Crystal record: Nb2VNi (Ama2)

This crystal was built from V3Ni (Pm-3n) by replacing 66.7% of the V by Nb in an ordered pattern.

Method
The geometry is from r2SCAN (500 eV cutoff) under symmetry constraints. Values from the hybrid HSE06, PBEsol and the machine-learned potential SevenNet-0 follow a separate relaxation.

Computing times, on virtual CPUs of a shared AMD EPYC server
Method | k-points | One run
r2SCAN | 8×8×8 | 3.2 min on 1 CPU
PBEsol | 8×8×8 | 1.9 min on 1 CPU
r2SCAN+rVV10 | 8×8×8 | 2.1 min on 1 CPU
HSE06 | 7×7×7 | 3 min on 6 CPUs
SevenNet-0 | n/a | under 1 s on 1 CPU
One run is the wall time to compute the 8-atom cell from scratch, at fixed geometry with those k-points, plus any analysis of its bands, orbitals and charges, which differs between methods.

The properties listed below are for a state with no moment on Ni. HSE06 tends to make a metal's bands too wide and its moments too large, so a GGA is often nearer to measurement. The density of states is a broadened average over interpolated bands, and can be 20% or more from the value at the Fermi level itself.

Structure
The crystal is orthorhombic (Ama2). Its primitive cell in fractional coordinates:
a, b, c = 4.988, 4.913, 4.913 Å; α, β, γ = 89.76°, 90°, 90°
Nb 0.25 0.0058 0.4942
Nb 0.75 0.0058 0.4942
Nb 0.5 0.7459 0.0037
Nb 0 0.4963 0.7541
V 0.5 0.2493 0.0038
V 0 0.4962 0.2507
Ni 0 0.0026 0.0019
Ni 0.5 0.4981 0.4974

Properties
Property | r2SCAN | HSE06 | PBEsol | SevenNet-0
Formation energy (eV/atom) | −0.061 | −0.023 | −0.071 | −0.038
Volume per atom (Å³) | 15.05 | 14.90 | 14.74 | 15.36
Bulk modulus (GPa) | 195 | n/a | 201 | 192
Density of states within 0.4 eV of E_F (states/eV per atom) | 1.19 | 0.85 | 1.23 | n/a
Shear modulus (GPa) | 85 | n/a | 86 | 47
Debye temperature from elasticity (K) | 436 | n/a | 437 | 328

It has no band gap in r2SCAN, and the states at the Fermi level are mainly Nb d and V d. It has none in HSE06 either.

Stability
At 0 K, PBEsol finds no imaginary vibration at the zone centre. Its r2SCAN energy of mixing from V3Ni and Nb3Ni in the Pm-3n structure is +43 meV/atom.